Relaxed structures: HfS2

In HfS2, every Hf atom was replaced by Zr or Sn. Each began in the structure of HfS2, and the atoms and the lattice relaxed within its symmetry.

HfS2 (Fd-3m), relaxed in r2SCAN (our DFT code):
{"group": "Fd-3m", "origin": 2, "cell": {"a": 10.358}, "sites": [["Hf", "16c", 0, 0, 0], ["S", "32e", 0.0039, 0.0039, 0.2461]]}

HfS2 (Fd-3m), relaxed in optB88-vdW (VASP):
{"group": "Fd-3m", "origin": 2, "cell": {"a": 10.301}, "sites": [["Hf", "16c", 0, 0, 0], ["S", "32e", 0.0022, 0.0022, 0.2478]]}

HfS2 (Fd-3m), relaxed in LDA (SIESTA):
{"group": "Fd-3m", "origin": 2, "cell": {"a": 10.033}, "sites": [["Hf", "16c", 0, 0, 0], ["S", "32e", 0.0001, 0.0001, 0.2499]]}

SnS2 (Fd-3m), relaxed in optB88-vdW (VASP):
{"group": "Fd-3m", "origin": 2, "cell": {"a": 10.467}, "sites": [["S", "32e", 0.0013, 0.0013, 0.2487], ["Sn", "16c", 0, 0, 0]]}

SnS2 (Fd-3m), relaxed in LDA (SIESTA):
{"group": "Fd-3m", "origin": 2, "cell": {"a": 10.266}, "sites": [["S", "32e", 0.0007, 0.0007, 0.7493], ["Sn", "16c", 0, 0, 0]]}
